Relaxed structures: Ga7As5Sb2

One point defect at a time was put into Ga7As5Sb2: Ga-on-As antisite (site 3 of 5); Ga-on-Sb antisite (site 1 of 2); Sb vacancy (site 2 of 2). The perfect cell has 28 atoms. Its lattice was held, and the atoms relaxed.

Ga7As5Sb2 (P1), relaxed in r2SCAN:
28
Lattice="6.8012 2.0527 0.0029 0 8.211 0 -1.2314 -4.1055 12.2295" pbc="T T T"
Ga 6.785 2.053 0.051
Ga 6.785 6.158 0.051
As 4.311 2.052 0.326
As 4.311 6.158 0.326
Ga 3.669 4.105 1.558
Ga 3.669 8.21 1.558
As 1.283 0.001 2.159
As 1.283 4.107 2.159
Ga 0.765 2.053 3.464
Ga 0.765 6.159 3.464
Sb 4.966 4.105 3.839
Sb 4.966 8.211 3.839
Ga 4.262 2.052 5.256
Ga 4.262 6.158 5.256
As 1.869 2.053 5.679
As 1.869 6.159 5.679
Ga 1.34 0 6.978
Ga 1.34 4.105 6.978
Sb 5.567 2.053 7.519
Sb 5.567 6.159 7.519
Ga 4.884 0 8.953
Ga 4.884 4.105 8.953
As 2.434 0 9.197
As 2.434 4.105 9.197
Ga 1.799 -2.054 10.445
Ga 1.799 2.052 10.445
As -0.62 -2.052 11.033
As -0.62 2.054 11.033

Ga7As5Sb2 (P1), relaxed in PBEsol:
28
Lattice="6.7875 2.0486 0.003 0 8.1943 0 -1.2287 -4.0972 12.2064" pbc="T T T"
Ga 6.769 2.049 0.054
Ga 6.769 6.146 0.054
As 4.302 2.048 0.323
As 4.302 6.145 0.323
Ga 3.659 4.096 1.552
Ga 3.659 8.193 1.552
As 1.279 0.002 2.156
As 1.279 4.099 2.156
Ga 0.766 2.05 3.457
Ga 0.766 6.147 3.457
Sb 4.957 4.097 3.828
Sb 4.957 8.194 3.828
Ga 4.253 2.048 5.248
Ga 4.253 6.145 5.248
As 1.863 2.049 5.668
As 1.863 6.146 5.668
Ga 1.339 0 6.963
Ga 1.339 4.097 6.963
Sb 5.559 2.049 7.504
Sb 5.559 6.146 7.504
Ga 4.874 0 8.942
Ga 4.874 4.097 8.942
As 2.428 -0.001 9.178
As 2.428 4.096 9.178
Ga 1.794 -2.05 10.423
Ga 1.794 2.047 10.423
As -0.617 -2.047 11.015
As -0.617 2.05 11.015

A neutral Ga-on-As antisite (site 3 of 5) in Ga7As5Sb2 (P1), 28-atom cell, relaxed in r2SCAN:
28
Lattice="6.8012 2.0527 0.0029 0 8.211 0 -1.2314 -4.1055 12.2295" pbc="T T T"
Ga 6.779 2.07 0.023
Ga 6.771 6.139 0.038
As 4.315 2.05 0.323
As 4.315 6.151 0.369
Ga 3.662 4.088 1.569
Ga 3.672 8.223 1.57
As 1.275 0.002 2.116
As 1.271 4.094 2.129
Ga 0.865 6.164 3.449
Ga 0.79 2.045 3.45
Sb 4.985 4.086 3.836
Sb 5.015 8.2 3.832
Ga 4.239 6.155 5.24
Ga 4.249 2.034 5.269
As 1.861 2.055 5.691
Ga 1.829 6.175 5.668
Ga 1.359 -0.019 6.993
Ga 1.394 4.154 6.982
Sb 5.575 2.084 7.515
Sb 5.574 6.145 7.487
Ga 4.851 0.004 8.928
Ga 4.841 4.125 8.987
As 2.418 0.019 9.224
As 2.399 4.084 9.238
Ga 1.788 -2.048 10.451
Ga 1.797 2.048 10.504
As -0.635 -2.051 10.991
As -0.629 2.046 11.038

A neutral Ga-on-As antisite (site 3 of 5) in Ga7As5Sb2 (P1), 28-atom cell, relaxed in PBEsol:
28
Lattice="6.7875 2.0486 0.003 0 8.1943 0 -1.2287 -4.0972 12.2064" pbc="T T T"
Ga 6.76 2.068 0.022
Ga 6.757 6.127 0.039
As 4.303 2.046 0.324
As 4.308 6.14 0.372
Ga 3.653 4.08 1.57
Ga 3.655 8.206 1.57
As 1.263 -0.003 2.115
As 1.265 4.089 2.13
Ga 0.79 2.04 3.44
Ga 0.843 6.152 3.448
Sb 4.982 4.076 3.829
Sb 4.994 8.162 3.826
Ga 4.241 2.022 5.256
Ga 4.21 6.123 5.254
As 1.856 2.05 5.679
Ga 1.818 6.169 5.652
Ga 1.349 -0.017 6.97
Ga 1.417 4.147 6.962
Sb 5.565 2.091 7.501
Sb 5.592 6.134 7.465
Ga 4.843 0.003 8.904
Ga 4.838 4.131 8.977
As 2.414 0.019 9.198
As 2.403 4.081 9.221
Ga 1.783 -2.04 10.428
Ga 1.802 2.043 10.482
As -0.633 -2.045 10.968
As -0.617 2.043 11.023

A neutral Ga-on-Sb antisite (site 1 of 2) in Ga7As5Sb2 (P1), 28-atom cell, relaxed in r2SCAN:
28
Lattice="6.8012 2.0527 0.0029 0 8.211 0 -1.2314 -4.1055 12.2295" pbc="T T T"
Ga -0.008 0.006 0.071
Ga 6.778 6.151 0.064
As 4.309 2.038 0.352
As 4.306 6.172 0.355
Ga 3.676 4.107 1.561
Ga 3.751 8.218 1.682
As 1.296 -0.031 2.188
As 1.278 4.103 2.169
Ga 0.761 2.037 3.45
Ga 0.651 6.145 3.476
Ga 4.996 8.222 3.794
Sb 4.957 4.107 3.861
Ga 4.266 1.919 5.19
Ga 4.294 6.31 5.182
As 1.875 6.169 5.649
As 1.879 2.053 5.672
Ga 1.329 -0.002 6.966
Ga 1.355 4.122 6.965
Sb 5.55 2.051 7.483
Sb 5.558 6.157 7.481
Ga 4.887 -0.001 8.948
Ga 4.876 4.108 8.95
As 2.432 0 9.198
As 2.426 4.106 9.204
Ga 1.801 -2.048 10.459
Ga 1.794 2.052 10.464
As -0.619 -2.055 11.034
As -0.628 2.053 11.039

A neutral Ga-on-Sb antisite (site 1 of 2) in Ga7As5Sb2 (P1), 28-atom cell, relaxed in PBEsol:
28
Lattice="6.7875 2.0486 0.003 0 8.1943 0 -1.2287 -4.0972 12.2064" pbc="T T T"
Ga 6.777 2.056 0.077
Ga 6.763 6.14 0.067
As 4.298 2.032 0.351
As 4.295 6.16 0.356
Ga 3.67 4.097 1.561
Ga 3.74 8.2 1.678
As 1.294 -0.032 2.185
As 1.275 4.096 2.169
Ga 0.756 2.032 3.444
Ga 0.653 6.133 3.471
Ga 4.992 8.208 3.777
Sb 4.944 4.097 3.862
Ga 4.259 1.905 5.179
Ga 4.288 6.309 5.167
As 1.873 6.155 5.637
As 1.873 2.049 5.661
Ga 1.328 -0.003 6.95
Ga 1.355 4.114 6.951
Sb 5.539 2.048 7.468
Sb 5.548 6.144 7.464
Ga 4.878 -0.002 8.933
Ga 4.867 4.1 8.935
As 2.427 0 9.178
As 2.42 4.096 9.187
Ga 1.796 -2.042 10.437
Ga 1.789 2.045 10.442
As -0.617 -2.05 11.017
As -0.626 2.049 11.023

A neutral Sb vacancy (site 2 of 2) in Ga7As5Sb2 (P1), 28-atom cell, relaxed in r2SCAN:
27
Lattice="6.8012 2.0527 0.0029 0 8.211 0 -1.2314 -4.1055 12.2295" pbc="T T T"
Ga 6.778 2.049 0.012
As 4.279 6.171 0.321
As 4.309 2.042 0.423
Ga 3.668 4.145 1.63
Ga 3.687 8.168 1.686
As 1.246 4.117 2.072
As 1.253 -0.006 2.163
Ga 0.681 2.076 3.425
Ga 0.755 6.136 3.458
Sb 4.92 4.259 4.005
Sb 4.974 8.007 4.061
Ga 4.298 2.037 5.178
As 1.853 2.02 5.642
As 1.962 6.199 5.696
Ga 4.522 6.102 6.066
Ga 1.63 4.119 6.887
Ga 1.272 -0.015 7.015
Sb 5.502 2.049 7.486
Ga 4.854 4.38 8.584
Ga 4.88 -0.233 8.678
As 2.449 -0.029 9.192
As 2.406 4.137 9.197
Ga 1.781 2.043 10.423
Ga 1.753 -2.035 10.5
As -0.696 2.131 10.818
As -0.692 -2.093 10.893
Ga 5.502 2.084 12.109

A neutral Sb vacancy (site 2 of 2) in Ga7As5Sb2 (P1), 28-atom cell, relaxed in PBEsol:
27
Lattice="6.7875 2.0486 0.003 0 8.1943 0 -1.2287 -4.0972 12.2064" pbc="T T T"
Ga 6.77 2.045 0.005
As 4.269 6.162 0.321
As 4.306 2.037 0.433
Ga 3.664 4.141 1.635
Ga 3.686 8.151 1.702
As 1.239 4.106 2.053
As 1.246 -0.003 2.161
Ga 0.665 2.078 3.419
Ga 0.755 6.12 3.449
Sb 4.896 4.293 4.023
Sb 4.965 7.955 4.086
Ga 4.292 2.038 5.152
As 1.847 2.018 5.627
As 1.989 6.201 5.676
Ga 4.542 6.091 6.17
Ga 1.609 4.122 6.868
Ga 1.26 -0.014 6.994
Sb 5.478 2.039 7.469
Ga 4.875 -0.279 8.616
Ga 4.838 4.381 8.551
As 2.452 -0.035 9.166
As 2.402 4.132 9.181
Ga 1.782 2.035 10.396
Ga 1.747 -2.03 10.486
As -0.701 -2.095 10.846
As -0.694 2.128 10.776
Ga 5.488 2.079 12.065
